Relaxed structures: Ti5In

In Ti5In, every Ti atom was replaced by Mn, Zr or Hf. Each began in the structure of Ti5In, and the atoms and the lattice relaxed within its symmetry.

Ti5In (Cmmm), relaxed in PBEsol (VASP):
{"group": "Cmmm", "cell": {"a": 4.09, "b": 12.488, "c": 4.049}, "sites": [["In", "2c", 0, 0.5, 0.5], ["Ti", "2a", 0, 0, 0], ["Ti", "4i", 0, 0.3286, 0], ["Ti", "4j", 0, 0.1715, 0.5]]}

Ti5In (Cmmm), relaxed in MS-PBEl (VASP):
{"group": "Cmmm", "cell": {"a": 4.168, "b": 12.411, "c": 4.164}, "sites": [["In", "2c", 0, 0.5, 0.5], ["Ti", "2a", 0, 0, 0], ["Ti", "4i", 0, 0.3283, 0], ["Ti", "4j", 0, 0.1705, 0.5]]}

Mn5In (Cmmm), spin-polarized, relaxed in r2SCAN (VASP) (doubtful):
{"group": "Cmmm", "cell": {"a": 4.055, "b": 11.775, "c": 4.055}, "sites": [["In", "2c", 0, 0.5, 0.5], ["Mn", "2a", 0, 0, 0], ["Mn", "4i", 0, 0.3235, 0], ["Mn", "4j", 0, 0.1717, 0.5]]}

Zr5In (Cmmm), relaxed in PBEsol (VASP):
{"group": "Cmmm", "cell": {"a": 4.405, "b": 13.623, "c": 4.376}, "sites": [["In", "2c", 0, 0.5, 0.5], ["Zr", "2a", 0, 0, 0], ["Zr", "4i", 0, 0.3341, 0], ["Zr", "4j", 0, 0.1658, 0.5]]}

Hf5In (Cmmm), relaxed in MS-PBEl (VASP):
{"group": "Cmmm", "cell": {"a": 4.406, "b": 13.461, "c": 4.368}, "sites": [["Hf", "2a", 0, 0, 0], ["Hf", "4i", 0, 0.3321, 0], ["Hf", "4j", 0, 0.1691, 0.5], ["In", "2c", 0, 0.5, 0.5]]}

Hf5In (Cmmm), relaxed in r2SCAN (VASP):
{"group": "Cmmm", "cell": {"a": 4.42, "b": 13.561, "c": 4.378}, "sites": [["Hf", "2a", 0, 0, 0], ["Hf", "4i", 0, 0.3319, 0], ["Hf", "4j", 0, 0.1699, 0.5], ["In", "2c", 0, 0.5, 0.5]]}

Zr5In (Cmmm), held on the lattice of Ti5In, relaxed in PBEsol (VASP):
{"group": "Cmmm", "cell": {"a": 4.09, "b": 12.488, "c": 4.049}, "sites": [["In", "2c", 0, 0.5, 0.5], ["Zr", "2a", 0, 0, 0], ["Zr", "4i", 0, 0.3345, 0], ["Zr", "4j", 0, 0.1639, 0.5]]}

Zr5In (Cmmm), held on the lattice of Ti5In, relaxed in r2SCAN (VASP):
{"group": "Cmmm", "cell": {"a": 4.159, "b": 12.54, "c": 4.112}, "sites": [["In", "2c", 0, 0.5, 0.5], ["Zr", "2a", 0, 0, 0], ["Zr", "4i", 0, 0.3342, 0], ["Zr", "4j", 0, 0.1638, 0.5]]}
